Relaxed structures: In2SbI

Biaxial strain was applied to In2SbI in the (0001) plane. Positive strain is tensile. Indices refer to the conventional cell of the ordered crystal (P63mc). The atoms and the rest of the lattice relaxed, so that the only stress is the imposed one.

In2SbI (P63mc), -1% biaxial strain in the (0001) plane, relaxed in PBE+D3(BJ) (VASP):
{"group": "P6_3mc", "cell": {"a": 4.547, "c": 17.666}, "sites": [["I", "2b", "1/3", "2/3", 0.9203], ["In", "2b", "1/3", "2/3", 0.1543], ["In", "2b", "1/3", "2/3", 0.3229], ["Sb", "2b", "1/3", "2/3", 0.6025]]}

In2SbI (P63mc), +1% biaxial strain in the (0001) plane, relaxed in PBE+D3(BJ) (VASP):
{"group": "P6_3mc", "cell": {"a": 4.639, "c": 17.437}, "sites": [["I", "2b", "1/3", "2/3", 0.9195], ["In", "2b", "1/3", "2/3", 0.1525], ["In", "2b", "1/3", "2/3", 0.3241], ["Sb", "2b", "1/3", "2/3", 0.6039]]}

In2SbI (P63mc), +2% biaxial strain in the (0001) plane, relaxed in PBE+D3(BJ) (VASP):
{"group": "P6_3mc", "cell": {"a": 4.685, "c": 17.307}, "sites": [["I", "2b", "1/3", "2/3", 0.9192], ["In", "2b", "1/3", "2/3", 0.1515], ["In", "2b", "1/3", "2/3", 0.3249], ["Sb", "2b", "1/3", "2/3", 0.6044]]}

In2SbI (P63mc), +2% biaxial strain in the (0001) plane, other dimensions held, relaxed in PBE+D3(BJ) (VASP):
{"group": "P6_3mc", "cell": {"a": 4.685, "c": 17.56}, "sites": [["I", "2b", "1/3", "2/3", 0.9181], ["In", "2b", "1/3", "2/3", 0.1522], ["In", "2b", "1/3", "2/3", 0.3242], ["Sb", "2b", "1/3", "2/3", 0.6055]]}
